Relaxed structures: Sc4PtNi2Au

Films of Sc4PtNi2Au with (11-20) faces were cut to different thicknesses. Each has the bulk's composition, and bare surfaces. Indices refer to the conventional cell of the ordered crystal (R-3m). On the cubic axes of the simpler crystal in which Pt and Au aren't told apart, (11-20) is of the type {110}. The in-plane lattice was held at the bulk's, and all atoms relaxed.

The (11-20) surface of Sc4PtNi2Au (R-3m), 4.6 Å film, relaxed in r2SCAN:
16
Lattice="7.9859 0.0053 0 -2.6423 7.4969 0 0 0 15.2786" pbc="T T F"
Sc 6.691 1.014 6.42
Sc -1.347 6.488 6.42
Sc 4.049 2.879 6.482
Sc 1.295 4.623 6.482
Au 3.993 0.003 6.606
Pt -1.321 3.748 6.808
Ni 1.365 1.887 6.901
Ni 3.978 5.615 6.901
Ni 5.299 1.867 8.378
Ni 0.044 5.635 8.378
Pt 0 0 8.471
Au 2.672 3.751 8.672
Sc 2.616 0.874 8.796
Sc 2.728 6.628 8.796
Sc -0.026 2.74 8.858
Sc 5.37 4.762 8.858

The (11-20) surface of Sc4PtNi2Au (R-3m), 4.6 Å film, relaxed in PBEsol:
16
Lattice="7.9153 0 0 -2.6239 7.4446 0 0 0 15.2786" pbc="T T F"
Sc 6.634 0.999 6.42
Sc -1.343 6.445 6.42
Sc 4.008 2.857 6.475
Sc 1.283 4.587 6.475
Au 3.958 0 6.624
Pt -1.312 3.722 6.812
Ni 1.349 1.874 6.917
Ni 3.942 5.57 6.917
Ni 5.254 1.848 8.361
Ni 0.037 5.597 8.361
Pt 0 0 8.467
Au 2.646 3.722 8.655
Sc 2.595 0.865 8.803
Sc 2.697 6.58 8.803
Sc -0.031 2.723 8.859
Sc 5.322 4.722 8.859

The (11-20) surface of Sc4PtNi2Au (R-3m), 6.8 Å film, relaxed in r2SCAN:
24
Lattice="7.9859 0.0053 0 -2.6423 7.4969 0 0 0 17.5573" pbc="T T F"
Sc 4.049 2.888 6.438
Sc 1.294 4.614 6.438
Sc 6.722 0.994 6.492
Sc -1.379 6.508 6.492
Au 3.993 0.003 6.59
Pt -1.321 3.748 6.689
Ni 1.378 1.865 6.799
Ni 3.966 5.637 6.799
Pt 0 0 8.779
Sc 2.646 0.924 8.779
Ni 5.389 1.837 8.779
Sc -0.001 2.806 8.779
Au 2.672 3.751 8.779
Sc 5.345 4.696 8.779
Ni -0.045 5.665 8.779
Sc 2.697 6.578 8.779
Ni 1.378 1.865 10.758
Ni 3.966 5.637 10.758
Pt -1.321 3.748 10.869
Au 3.993 0.003 10.968
Sc 6.722 0.994 11.065
Sc 4.049 2.888 11.119
Sc 1.294 4.614 11.119
Sc -1.379 6.508 11.065

The (11-20) surface of Sc4PtNi2Au (R-3m), 6.8 Å film, relaxed in PBEsol:
24
Lattice="7.9153 0 0 -2.6239 7.4446 0 0 0 17.5573" pbc="T T F"
Sc 6.662 0.983 6.507
Sc 4.013 2.864 6.455
Sc 1.279 4.581 6.455
Sc -1.37 6.462 6.507
Au 3.958 0 6.595
Pt -1.312 3.722 6.699
Ni 1.367 1.848 6.818
Ni 3.924 5.597 6.818
Pt 0 0 8.779
Sc 2.629 0.912 8.779
Ni 5.332 1.83 8.779
Sc -0.004 2.785 8.779
Au 2.646 3.722 8.779
Sc 5.295 4.66 8.779
Ni -0.041 5.615 8.779
Sc 2.663 6.532 8.779
Ni 1.367 1.848 10.739
Ni 3.924 5.597 10.739
Pt -1.312 3.722 10.858
Au 3.958 0 10.963
Sc 6.662 0.983 11.05
Sc -1.37 6.462 11.05
Sc 4.013 2.864 11.103
Sc 1.279 4.581 11.103

The (11-20) surface of Sc4PtNi2Au (R-3m), 9.1 Å film, relaxed in r2SCAN:
32
Lattice="7.9859 0.0053 0 -2.6423 7.4969 0 0 0 19.8359" pbc="T T F"
Sc 6.72 0.997 6.449
Sc 4.068 2.875 6.414
Sc 1.276 4.627 6.414
Sc -1.376 6.505 6.449
Au 3.993 0.003 6.575
Pt -1.321 3.748 6.702
Ni 1.361 1.873 6.826
Ni 3.982 5.629 6.826
Ni 5.389 1.841 8.579
Ni -0.046 5.661 8.579
Pt 0 0 8.684
Au 2.672 3.751 8.658
Sc 2.64 0.922 8.781
Sc -0.016 2.807 8.817
Sc 5.36 4.695 8.817
Sc 2.704 6.581 8.781
Sc 6.681 0.946 11.019
Sc -1.337 6.556 11.019
Sc 4.025 2.832 11.055
Sc 1.319 4.67 11.055
Au 3.993 0.003 11.178
Pt -1.321 3.748 11.152
Ni 1.275 1.913 11.257
Ni 4.068 5.589 11.257
Ni 5.303 1.881 13.01
Ni 0.04 5.621 13.01
Pt 0 0 13.134
Au 2.672 3.751 13.261
Sc 2.597 0.879 13.422
Sc -0.055 2.757 13.387
Sc 5.398 4.745 13.387
Sc 2.746 6.623 13.422

The (11-20) surface of Sc4PtNi2Au (R-3m), 9.1 Å film, relaxed in PBEsol:
32
Lattice="7.9153 0 0 -2.6239 7.4446 0 0 0 19.8359" pbc="T T F"
Sc 4.031 2.849 6.424
Sc 1.261 4.595 6.424
Sc 6.658 0.985 6.462
Sc -1.367 6.459 6.462
Au 3.958 0 6.6
Pt -1.312 3.722 6.724
Ni 1.345 1.858 6.853
Ni 3.947 5.587 6.853
Ni 5.321 1.834 8.558
Au 2.646 3.722 8.643
Ni -0.029 5.611 8.558
Pt 0 0 8.673
Sc 2.619 0.91 8.797
Sc -0.021 2.786 8.831
Sc 5.312 4.659 8.831
Sc 2.672 6.534 8.797
Sc 6.624 0.936 11.005
Sc 3.984 2.812 11.039
Sc 1.307 4.633 11.039
Sc -1.333 6.508 11.005
Au 3.958 0 11.193
Pt -1.312 3.722 11.163
Ni 1.283 1.888 11.278
Ni 4.009 5.556 11.278
Ni 5.259 1.865 12.983
Ni 0.033 5.58 12.983
Pt 0 0 13.112
Au 2.646 3.722 13.236
Sc 2.573 0.873 13.412
Sc -0.055 2.737 13.374
Sc 5.347 4.708 13.374
Sc 2.719 6.572 13.412

The (11-20) surface of Sc4PtNi2Au (R-3m), 11.4 Å film, relaxed in r2SCAN:
40
Lattice="7.9859 0.0053 0 -2.6423 7.4969 0 0 0 22.1146" pbc="T T F"
Sc 4.068 2.88 6.407
Sc 1.275 4.622 6.407
Sc 6.719 0.998 6.45
Sc -1.375 6.504 6.45
Au 3.993 0.003 6.566
Pt -1.321 3.748 6.687
Ni 1.35 1.867 6.798
Ni 3.994 5.635 6.798
Ni 5.357 1.852 8.608
Ni -0.013 5.65 8.608
Pt 0 0 8.721
Au 2.672 3.751 8.68
Sc 2.628 0.921 8.757
Sc -0.018 2.798 8.796
Sc 5.362 4.704 8.796
Sc 2.716 6.581 8.757
Au 3.993 0.003 11.057
Sc 6.694 0.944 11.057
Ni 1.284 1.87 11.057
Sc 4.027 2.839 11.057
Pt -1.321 3.748 11.057
Sc 1.316 4.664 11.057
Ni 4.06 5.632 11.057
Sc -1.35 6.559 11.057
Sc -0.018 2.798 13.319
Sc 5.362 4.704 13.319
Pt 0 0 13.394
Sc 2.628 0.921 13.357
Au 2.672 3.751 13.434
Sc 2.716 6.581 13.357
Ni 5.357 1.852 13.506
Ni -0.013 5.65 13.506
Ni 1.35 1.867 15.317
Ni 3.994 5.635 15.317
Pt -1.321 3.748 15.428
Au 3.993 0.003 15.548
Sc 6.719 0.998 15.664
Sc 4.068 2.88 15.707
Sc 1.275 4.622 15.707
Sc -1.375 6.504 15.664

The (11-20) surface of Sc4PtNi2Au (R-3m), 11.4 Å film, relaxed in PBEsol:
40
Lattice="7.9153 0 0 -2.6239 7.4446 0 0 0 22.1146" pbc="T T F"
Sc 4.03 2.854 6.436
Sc 1.261 4.59 6.436
Sc 6.658 0.987 6.482
Sc -1.366 6.458 6.482
Au 3.958 0 6.597
Pt -1.312 3.722 6.716
Ni 1.335 1.852 6.835
Ni 3.956 5.593 6.835
Ni 5.295 1.845 8.616
Ni -0.004 5.6 8.616
Pt 0 0 8.734
Au 2.646 3.722 8.69
Sc 2.607 0.912 8.777
Sc -0.021 2.778 8.815
Sc 5.312 4.667 8.815
Sc 2.684 6.533 8.777
Au 3.958 0 11.057
Sc 6.637 0.934 11.057
Ni 1.286 1.846 11.057
Sc 3.989 2.817 11.057
Pt -1.312 3.722 11.057
Sc 1.302 4.627 11.057
Ni 4.005 5.599 11.057
Sc -1.346 6.511 11.057
Sc 2.607 0.912 13.338
Sc -0.021 2.778 13.3
Sc 5.312 4.667 13.3
Sc 2.684 6.533 13.338
Pt 0 0 13.381
Au 2.646 3.722 13.425
Ni 5.295 1.845 13.498
Ni -0.004 5.6 13.498
Ni 1.335 1.852 15.28
Ni 3.956 5.593 15.28
Pt -1.312 3.722 15.398
Au 3.958 0 15.518
Sc 6.658 0.987 15.633
Sc -1.366 6.458 15.633
Sc 4.03 2.854 15.679
Sc 1.261 4.59 15.679
